Tetragonal TaRhNiCu from first principles

The starting structure is a calculated one from the Alexandria database (agm005184308).

Method
We optimised the atoms and lattice with plane-wave r2SCAN in our DFT code, keeping the symmetry. For comparison we relaxed it with PBEsol (our DFT code).

Computing times, on virtual CPUs of a shared AMD EPYC server
Method | k-points | One run
r2SCAN (our DFT code) | 12×12×12 | 68 s on 1 CPU
PBEsol (our DFT code) | 12×12×12 | 46 s on 1 CPU
r2SCAN+rVV10 (our DFT code) | 12×12×12 | 49 s on 1 CPU
r2SCAN-L (VASP) | 12×12×12 | not given
HSE06 (our DFT code) | 10×10×10 | 52 s on 6 CPUs
PBEsol+DMFT (w2dynamics) | 16×16×16 | not given
One run is the wall time to compute the 4-atom cell from scratch, at fixed geometry with those k-points, plus any analysis of its bands, orbitals and charges, which differs between methods. DMFT's k-points and times are for primitive cells, which can have fewer atoms, and one run covers its bands and all the iterations of its loop.

The properties listed below are for a state with no moment on Ni. The plasma energy is the unscreened one, from the bands' slopes on the Fermi surface, which was sampled on a fine grid of its own, and not on the k-mesh. It is not the plasmon's energy, which is shifted by transitions between bands. Among metals that have been measured, Drude fits to optical data mostly come within 10% of such values for simple and noble metals. They are up to about 40% lower for transition metals and their compounds, and lower still for strongly correlated ones. The mean over directions is a root mean square. Spin-orbit coupling can matter with Ta: in tests on metals with 5d elements, it lowered the plasma energy by 5% typically and 17% at most. The resistivity is only the part that phonons cause in a perfect, ordered crystal, by the Boltzmann equation with harmonic phonons and no thermal expansion. In tests, half of 74 compounds measured 1.1 to 2 times r2SCAN's value, or 1.2 to 2.1 times PBEsol's, in part from their defects. A quarter measured more, carbides often several times as much, and a few about a third less than was computed. Spin-orbit coupling is left out, and can matter with Ta: in tests with Ta, W, Re, Ir and Pt, leaving it out put the resistivity 4 to 36% low. The mean over directions is the inverse of the mean conductivity, and is near a polycrystal's value.

Properties
Formation energy (eV/atom): r2SCAN gives −0.361, PBEsol gives −0.358
Volume per atom (Å³): r2SCAN gives 13.25, PBEsol gives 13.09
Resistivity from phonons at 300 K (mean over directions), in μΩ cm: r2SCAN gives 11.9, PBEsol gives 11.7
Drude plasma energy (mean over directions), in eV: r2SCAN gives 4.80, PBEsol gives 4.73

It has no band gap in r2SCAN. It has none in HSE06 either. Dynamical mean-field theory (PBEsol+DMFT in w2dynamics; U = 8.5 eV and J = 0.93 eV on Ni d; U = 4.5 eV and J = 0.67 eV on Rh d) describes the paramagnet at 600 K. Such results depend on U and J. The paramagnet is a Fermi liquid. It has a mass enhancement of 1.1 and no large unscreened d moment.

Stability
At 0 K, r2SCAN finds no imaginary vibration in a supercell of 500 atoms.

Structure
data_TaRhNiCu
_symmetry_space_group_name_H-M 'I-4m2'
_symmetry_Int_Tables_number 119
_cell_length_a 3.814
_cell_length_b 3.814
_cell_length_c 7.287
_cell_angle_alpha 90
_cell_angle_beta 90
_cell_angle_gamma 90
loop_
_atom_site_label
_atom_site_fract_x
_atom_site_fract_y
_atom_site_fract_z
Ni1 0.5 0 0.25
Cu1 0 0 0.5
Rh1 0 0.5 0.25
Ta1 0 0 0